Relaxed structures: AgGaO2

Superlattices of AgGaO2 and AgInO2 were built with (0001) interfaces. Each has n planes of Ga and then n of In, and n was varied. Each stands free: its atoms and lattice relaxed, so the two kinds of layer share one in-plane lattice. The two pure crystals are given unstrained, in the same structure.

Ag2InGaO4 (R-3m), 1 + 1 superlattice, relaxed in PBEsol:
{"group": "R-3m", "cell": {"a": 3.128, "c": 37.505}, "sites": [["Ag", "6c", 0, 0, 0.2525], ["Ga", "3a", 0, 0, 0], ["In", "3b", 0, 0, 0.5], ["O", "6c", 0, 0, 0.1974], ["O", "6c", 0, 0, 0.3079]]}

Ag2InGaO4 (R-3m), 1 + 1 superlattice, relaxed in r2SCAN+D3(BJ):
{"group": "R-3m", "cell": {"a": 3.114, "c": 37.673}, "sites": [["Ag", "6c", 0, 0, 0.2525], ["Ga", "3a", 0, 0, 0], ["In", "3b", 0, 0, 0.5], ["O", "6c", 0, 0, 0.1973], ["O", "6c", 0, 0, 0.308]]}

Ag2InGaO4 (R-3m), 2 + 2 superlattice, relaxed in r2SCAN:
{"group": "R-3m", "cell": {"a": 3.128, "c": 75.483}, "sites": [["Ag", "3a", 0, 0, 0], ["Ag", "3b", 0, 0, 0.5], ["Ag", "6c", 0, 0, 0.2475], ["Ga", "6c", 0, 0, 0.1262], ["In", "6c", 0, 0, 0.3762], ["O", "6c", 0, 0, 0.0277], ["O", "6c", 0, 0, 0.2197], ["O", "6c", 0, 0, 0.2752], ["O", "6c", 0, 0, 0.4722]]}

Ag2InGaO4 (R-3m), 2 + 2 superlattice, relaxed in PBEsol:
{"group": "R-3m", "cell": {"a": 3.128, "c": 75.009}, "sites": [["Ag", "3a", 0, 0, 0], ["Ag", "3b", 0, 0, 0.5], ["Ag", "6c", 0, 0, 0.2525], ["Ga", "6c", 0, 0, 0.3737], ["In", "6c", 0, 0, 0.1237], ["O", "6c", 0, 0, 0.0277], ["O", "6c", 0, 0, 0.225], ["O", "6c", 0, 0, 0.2802], ["O", "6c", 0, 0, 0.4725]]}
